Computed properties of CdHg5Te6 (P31m)

This crystal was modelled from CdTe (P63mc) by replacing 83.3% of the Cd by Hg in an ordered pattern.

How was it computed?
The geometry is from PBEsol (VASP, 450 eV cutoff) under symmetry constraints. Values from the machine-learned potential MACE-MPA-0 and LAK (VASP) follow a separate relaxation.

Computing times, on virtual CPUs of a shared server
Method | k-points | One run
PBEsol (VASP) | 4×4×3 | 2.9 min on 1 CPU
LAK (VASP) | 4×4×3 | 3.9 min on 4 CPUs
MACE-MPA-0 | n/a | under 1 s on 1 CPU
One run is the wall time to compute the 12-atom cell from scratch, at fixed geometry with those k-points, plus any analysis of its bands, orbitals and charges, which differs between methods.

What does the calculation predict?
Property | PBEsol | MACE-MPA-0 | LAK
Formation energy (eV/atom) | −0.174 | −0.236 | n/a
Volume per atom (Å³) | 34.58 | 37.00 | 37.95
Bulk modulus (GPa) | 41 | 34 | n/a
Shear modulus (GPa) | 13 | 13 | n/a
Debye temperature from elasticity (K) | 138 | 136 | n/a
Highest TO phonon at Γ (cm⁻¹) | 148 | 129 | n/a

It has no band gap in PBEsol. The force field Stillinger-Weber disagrees on the highest TO phonon at Γ, giving 187 cm⁻¹.

What is known of its stability?
At 0 K, PBEsol finds no imaginary vibration at the zone centre.

Where are the atoms?
The crystal is trigonal (P31m). Its primitive cell in POSCAR format:
CdHg5Te6
1.0
6.8968 0 -3.9819
-6.8968 0 -3.9819
0 7.555 0
Hg Cd Te
5 1 6
Direct
0.3334 0.3334 0.0005
0.6667 0.9999 0.0005
0.9999 0.6667 0.0005
0.3333 0 0.5007
0 0.3333 0.5007
0.6667 0.6667 0.5
0.3337 0.3337 0.3747
0.6667 0.9997 0.3747
0.9997 0.6667 0.3747
0.3333 0 0.8748
0.6667 0.6667 0.8736
0 0.3333 0.8748

Cd has 4 Te at 2.82 Å; Hg has 4 Te at 2.82 to 2.83 Å.